Relaxed structures: Ga3PAs2

In Ga3PAs2, every Ga atom was replaced by Al or In. Each began in the structure of Ga3PAs2, and the atoms and the lattice relaxed within its symmetry.

Al3PAs2 (P3m1), held on the lattice of Ga3PAs2, relaxed in PBEsol (VASP):
{"group": "P3m1", "cell": {"a": 3.949, "c": 9.674}, "sites": [["Al", "1a", 0, 0, 0.9934], ["Al", "1b", "1/3", "2/3", 0.6734], ["Al", "1c", "2/3", "1/3", 0.3334], ["As", "1a", 0, 0, 0.2463], ["As", "1c", "2/3", "1/3", 0.586], ["P", "1b", "1/3", "2/3", 0.9175]]}
